Computed properties of Ge2S3Te (Ima2)

Ge2S3Te was built from Sn2S3Te (Ima2; itself made from SnS2 by substitution) by replacing Sn by Ge.

GPAW relaxed the cell in PBE, with GPAW's PBE PAW data sets, plane waves to 550 eV, Gaussian smearing of 0.1 eV. A copy was also relaxed with the machine-learned potential MACE-MPA-0.

Computing times, on virtual CPUs of a shared server
Method | k-points | One run
PBE (GPAW) | 5×5×5 | 2.3 min on 6 CPUs
MACE-MPA-0 | n/a | under 1 s on 1 CPU
One run is the wall time to compute the 12-atom cell from scratch, at fixed geometry with those k-points, plus any analysis of its bands, orbitals and charges, which differs between methods.

A machine-learned potential finds that this structure, once disturbed, distorts and gains at least 65 meV per atom. The density of states is a broadened average over interpolated bands, and can be 20% or more from the value at the Fermi level itself. The formation energy's elemental references include the S8 molecule.

Property | PBE | MACE-MPA-0
Formation energy (eV/atom) | −0.084 | −0.095
Volume per atom (Å³) | 21.80 | 21.90
Density of states within 0.4 eV of E_F (states/eV per atom) | 0.33 | n/a

It has no band gap in PBE, and the states at the Fermi level are mainly S p and Te p.

At 0 K, MACE-MPA-0 finds a vibration that is very soft or unstable.

The crystal is orthorhombic (Ima2). Its primitive cell in extended XYZ format, in Å:
12
Lattice="-3.4747 -5.189 -3.6264 3.4747 5.189 -3.6264 3.4747 -5.189 3.6264" pbc="T T T"
S 1.737 -5.086 -3.662
S 0.04 -2.72 -1.848
S 3.435 -2.72 -1.848
S 1.737 -0.103 -0.035
S -0.04 -7.658 -1.848
S 0.04 -2.469 -5.475
Ge 1.737 -2.643 0.021
Ge 1.737 -2.546 -3.606
Ge 0 0 -5.638
Ge 0 -5.189 -2.012
Te 1.737 -5.392 0.283
Te 1.737 0.203 -3.343